Sr3Ga2Se6 (I4/mmm)

This crystal was derived from Sr3Ga2O6 (I4/mmm) by replacing O by Se.

Method
VASP relaxed the cell in r2SCAN, with PBE PAW potentials (Ga_d, Se, Sr_sv), a 520 eV cutoff, Gaussian smearing of 0.1 eV. That geometry also served for the hybrid HSE06 (VASP). A copy was also relaxed with PBEsol (VASP) and the machine-learned potential MACE-MPA-0.

Computing times, on virtual CPUs of a shared Intel Xeon server
Method | k-points | One run
r2SCAN (VASP) | 7×7×7 | 3.4 min on 6 CPUs
PBEsol (VASP) | 7×7×7 | 4 min on 2 CPUs
LAK (VASP) | 7×7×7 | 7.5 min on 4 CPUs
TM (VASP) | 7×7×7 | 15 min on 12 CPUs
HSE06 (VASP) | 8×8×8 | 2.9 h on 16 CPUs
MACE-MPA-0 | n/a | under 1 s on 1 CPU
One run is the wall time to compute the 11-atom cell from scratch, at fixed geometry with those k-points, plus any analysis of its bands, orbitals and charges, which differs between methods. HSE06 (VASP) takes its exact exchange from every second k-point along each axis.

A machine-learned potential finds that this structure, once disturbed, distorts and gains at least 102 meV per atom. HSE06 tends to make a metal's bands too wide and its moments too large, so a GGA is often nearer to measurement. The density of states is a broadened average over interpolated bands, and can be 20% or more from the value at the Fermi level itself.

Properties
Formation energy (eV/atom): r2SCAN gives −1.430, PBEsol gives −1.233, MACE-MPA-0 gives −1.263
Volume per atom (Å³): r2SCAN gives 27.65, PBEsol gives 26.90, MACE-MPA-0 gives 27.91
Density of states within 0.4 eV of E_F (states/eV per atom): r2SCAN gives 0.19, HSE06 gives 0.14, PBEsol gives 0.22

It has no band gap in r2SCAN, and the states at the Fermi level are mainly Se p. It has none in HSE06 either. Local-orbital vdW-DF in the program SIESTA disagrees on the volume per atom, giving 30.14 Å³.

Stability
At 0 K, MACE-MPA-0 finds almost no stiffness against one strain.

Structure
The crystal is tetragonal, I4/mmm (No. 139), with a = 4.901 Å, c = 25.330 Å. Its sites are Se 4e (0, 0, 0.2961), 8g (0, 1/2, 0.0815); Ga 4e (0, 0, 0.3891); Sr 2a (0, 0, 0), 4e (0, 0, 0.1729).